Relaxed structures: TiNbSi2

Biaxial strain was applied to TiNbSi2 in the (001) plane. Positive strain is tensile. Indices refer to the conventional cell of the ordered crystal (Immm). The atoms and the rest of the lattice relaxed, so that the only stress is the imposed one.

TiNbSi2 (Immm), -0.5% biaxial strain in the (001) plane, relaxed in PBEsol (Quantum ESPRESSO):
{"group": "Immm", "cell": {"a": 3.519, "b": 4.452, "c": 7.544}, "sites": [["Nb", "2a", 0, 0, 0], ["Si", "4j", 0, 0.5, 0.2458], ["Ti", "2c", 0, 0, 0.5]]}

TiNbSi2 (Immm), +0.5% biaxial strain in the (001) plane, relaxed in PBEsol (Quantum ESPRESSO):
{"group": "Immm", "cell": {"a": 3.554, "b": 4.497, "c": 7.466}, "sites": [["Nb", "2a", 0, 0, 0], ["Si", "4j", 0, 0.5, 0.2454], ["Ti", "2c", 0, 0, 0.5]]}

TiNbSi2 (Immm), +1% biaxial strain in the (001) plane, relaxed in PBEsol (Quantum ESPRESSO):
{"group": "Immm", "cell": {"a": 3.572, "b": 4.519, "c": 7.43}, "sites": [["Nb", "2a", 0, 0, 0], ["Si", "4j", 0, 0.5, 0.2453], ["Ti", "2c", 0, 0, 0.5]]}

TiNbSi2 (Immm), +1% biaxial strain in the (001) plane, other dimensions held, relaxed in PBEsol (Quantum ESPRESSO):
{"group": "Immm", "cell": {"a": 3.572, "b": 4.519, "c": 7.504}, "sites": [["Nb", "2a", 0, 0, 0], ["Si", "4j", 0, 0.5, 0.2455], ["Ti", "2c", 0, 0, 0.5]]}
